CaZrCd4Sb4 (P2/m)

The starting structure is that of EuCd2Sb2 (P-3m1), with Eu replaced by equal parts of Ca and Zr in one ordered arrangement.

Structure relaxed by PBEsol in the program VASP. Relaxed separately: the machine-learned potential PET-OMAD-S.

Computing times, on virtual CPUs of a shared server
Method | k-points | One run
PBEsol (VASP) | 4×6×4 | 3.7 min on 2 CPUs
PET-OMAD-S | n/a | under 1 s on 1 CPU
One run is the wall time to compute the 10-atom cell from scratch, at fixed geometry with those k-points, plus any analysis of its bands, orbitals and charges, which differs between methods.

A machine-learned potential finds that this structure, once disturbed, distorts and gains at least 17 meV per atom. The density of states is a broadened average over interpolated bands, and can be 20% or more from the value at the Fermi level itself.

data_CaZrCd4Sb4
_symmetry_space_group_name_H-M 'P2/m'
_symmetry_Int_Tables_number 10
_cell_length_a 6.999
_cell_length_b 5.056
_cell_length_c 7.451
_cell_angle_alpha 90
_cell_angle_beta 91.27
_cell_angle_gamma 90
loop_
_atom_site_label
_atom_site_fract_x
_atom_site_fract_y
_atom_site_fract_z
Ca1 0 0 0
Zr1 0 0.5 0.5
Cd1 0.5816 0 0.2641
Cd2 0.3203 0.5 0.2101
Sb1 0.1962 0 0.3928
Sb2 0.7511 0.5 0.1706

Property | PBEsol | PET-OMAD-S
Formation energy (eV/atom) | −0.224 | −0.229
Volume per atom (Å³) | 26.36 | 26.40
Bulk modulus (GPa) | n/a | 53
Density of states at E_F (states/eV per atom) | 0.35 | n/a

It has no band gap in PBEsol. With 6×8×6 k-points in place of 4×6×4, PBEsol gives a density of states at E_F of 0.39 states/eV per atom.

At 0 K, PET-OMAD-S finds it unstable, with imaginary vibration at the zone centre (down to 29i cm⁻¹).